Relaxed structures: InGaZnO4

One point defect at a time was put into InGaZnO4: O vacancy (next to 3 In and 1 Zn); Zn-on-Ga antisite; Ga-on-In antisite. The perfect cell has 28 atoms. Its lattice was held, and the atoms relaxed.

A neutral Zn-on-Ga antisite in InGaZnO4 (R3m), 28-atom cell, spin-polarized, relaxed in PBEsol (VASP):
{"group": "R3m", "cell": {"a": 6.635, "c": 25.8}, "sites": [["Ga", "9b", 0.0014, 0.5007, 0.2134], ["In", "3a", 0, 0, 0.9983], ["In", "9b", 0.1669, 0.3337, 0.3309], ["O", "3a", 0, 0, 0.1327], ["O", "3a", 0, 0, 0.2906], ["O", "3a", 0, 0, 0.7049], ["O", "3a", 0, 0, 0.878], ["O", "9b", 0.1671, 0.3342, 0.0391], ["O", "9b", 0.1674, 0.3348, 0.6227], ["O", "9b", 0.168, 0.336, 0.4684], ["O", "9b", 0.1713, 0.3427, 0.2097], ["Zn", "3a", 0, 0, 0.2137], ["Zn", "3a", 0, 0, 0.7814], ["Zn", "9b", 0.1668, 0.3336, 0.1159]]}

A neutral Ga-on-In antisite in InGaZnO4 (R3m), 28-atom cell, relaxed in PBEsol (VASP):
{"group": "R3m", "cell": {"a": 6.635, "c": 25.8}, "sites": [["Ga", "3a", 0, 0, 0.2138], ["Ga", "3a", 0, 0, 0.9972], ["Ga", "9b", 0.1675, 0.335, 0.5468], ["In", "9b", 0.1671, 0.3343, 0.3299], ["O", "3a", 0, 0, 0.138], ["O", "3a", 0, 0, 0.2902], ["O", "3a", 0, 0, 0.7042], ["O", "3a", 0, 0, 0.875], ["O", "9b", 0.0045, 0.5022, 0.1359], ["O", "9b", 0.0204, 0.5102, 0.7031], ["O", "9b", 0.1676, 0.3351, 0.2148], ["O", "9b", 0.1774, 0.3549, 0.6232], ["Zn", "3a", 0, 0, 0.782], ["Zn", "9b", 0.0029, 0.5015, 0.7796]]}
